Relaxed structures: NpPd2Si2

Films of NpPd2Si2 with (100) faces were cut to different thicknesses. Each has the bulk's composition, and bare surfaces. Indices refer to the conventional cell of the ordered crystal (I4/mmm). The in-plane lattice was held at the bulk's, and all atoms relaxed.

The (100) surface of NpPd2Si2 (I4/mmm), 4.0 Å film, spin-polarized, not the ground state, relaxed in LDA:
10
Lattice="10.1453 0 0 0 3.9857 0 0 0 15.0069" pbc="T T F"
Si 1.247 1.993 6.378
Si 8.898 1.993 6.378
Pd 2.496 0 6.582
Pd 7.649 0 6.582
Np 5.073 1.993 6.917
Np 0 0 8.09
Pd 2.576 1.993 8.425
Pd 7.569 1.993 8.425
Si 3.826 0 8.629
Si 6.319 0 8.629
